Co2PdPt4 (I4mm)

This crystal was derived from Co2PdNi4 (I4mm; itself made from Ni by substitution) by replacing Ni by Pt.

Method
Structure relaxed by PBEsol in our DFT code. Also run on that structure: the hybrid HSE06 (our DFT code) and r2SCAN (VASP). Relaxed separately: the machine-learned potential MACE-MPA-0.

Computing times, on virtual CPUs of a shared AMD EPYC server
Method | k-points | One run
PBEsol (our DFT code) | 14×14×14 | 3.1 min on 4 CPUs
rMS-RPBEl (VASP) | 14×14×14 | not given
r2SCAN (VASP) | 14×14×14 | not given
HSE06 (our DFT code) | 11×11×11 | 2 min on 16 CPUs
MACE-MPA-0 | n/a | under 1 s on 1 CPU
PBEsol+DMFT (w2dynamics) | 14×14×14 | not given
One run is the wall time to compute the 7-atom cell from scratch, at fixed geometry with those k-points, plus any analysis of its bands, orbitals and charges, which differs between methods. DMFT's k-points and times are for primitive cells, which can have fewer atoms, and one run covers its bands and all the iterations of its loop.

HSE06 tends to make a metal's bands too wide and its moments too large, so a GGA is often nearer to measurement. The density of states is a broadened average over interpolated bands, and can be 20% or more from the value at the Fermi level itself. The spins were started parallel, and another order may lie lower.

Structure
The crystal is tetragonal (I4mm). Its primitive cell in POSCAR format:
Co2PdPt4
1.0
0 -2.6988 0
-2.6988 0 0
1.3494 -1.3494 -13.2545
Co Pt Pd
2 4 1
Direct
0.8539 0.1461 0.2922
0.7172 0.2828 0.5656
0.9977 0.0023 0.0047
0.42 0.58 0.1601
0.2851 0.7149 0.4299
0.5747 0.4253 0.8507
0.1515 0.8485 0.6969

Stability
At 0 K, MACE-MPA-0 finds no imaginary vibration at the zone centre.

Properties
Property | Method and value
Spin moment per atom (μB) | PBEsol gives 0.74, HSE06 gives 0.88, r2SCAN gives 0.82
Volume per atom (Å³) | PBEsol gives 13.79, MACE-MPA-0 gives 14.44
Bulk modulus (GPa) | MACE-MPA-0 gives 235
Density of states at E_F (states/eV per atom) | PBEsol gives 1.20, HSE06 gives 0.54, r2SCAN gives 1.02

It has no band gap in PBEsol, and the states at the Fermi level are mainly Pt d and Co d. It has none in HSE06 either. Dynamical mean-field theory (PBEsol+DMFT in w2dynamics; U = 7.3 eV and J = 0.88 eV on Co d; U = 5.1 eV and J = 0.7 eV on Pd d) describes the paramagnet at 600 K. Such results depend on U and J. The paramagnet is a metal whose quasiparticles are damped, so its mass enhancement is rough. It has a mass enhancement of 3.4 and unscreened d moments of up to 1.7 μB.